Relaxed structures: TiSi2

A uniaxial stress strained TiSi2 along [010]. Positive strain is tensile. The atoms and the rest of the lattice relaxed, so that the only stress is the imposed one.

TiSi2 (Fddd), -1.5% uniaxial strain along [010], relaxed in r2SCAN:
{"group": "Fddd", "origin": 2, "cell": {"a": 4.786, "b": 8.108, "c": 8.521}, "sites": [["Si", "16f", 0.125, 0.2878, 0.125], ["Ti", "8b", 0.125, 0.125, 0.625]]}

TiSi2 (Fddd), -0.75% uniaxial strain along [010], relaxed in r2SCAN:
{"group": "Fddd", "origin": 2, "cell": {"a": 4.783, "b": 8.17, "c": 8.519}, "sites": [["Si", "16f", 0.125, 0.2877, 0.125], ["Ti", "8b", 0.125, 0.125, 0.625]]}

TiSi2 (Fddd), +0.75% uniaxial strain along [010], relaxed in r2SCAN:
{"group": "Fddd", "origin": 2, "cell": {"a": 4.779, "b": 8.293, "c": 8.514}, "sites": [["Si", "16f", 0.125, 0.2876, 0.125], ["Ti", "8b", 0.125, 0.125, 0.625]]}

TiSi2 (Fddd), +1.5% uniaxial strain along [010], relaxed in r2SCAN:
{"group": "Fddd", "origin": 2, "cell": {"a": 4.777, "b": 8.355, "c": 8.513}, "sites": [["Si", "16f", 0.125, 0.2875, 0.125], ["Ti", "8b", 0.125, 0.125, 0.625]]}

TiSi2 (Fddd), +1.5% uniaxial strain along [010], other dimensions held, relaxed in r2SCAN:
{"group": "Fddd", "origin": 2, "cell": {"a": 4.781, "b": 8.355, "c": 8.518}, "sites": [["Si", "16f", 0.125, 0.2875, 0.125], ["Ti", "8b", 0.125, 0.125, 0.625]]}
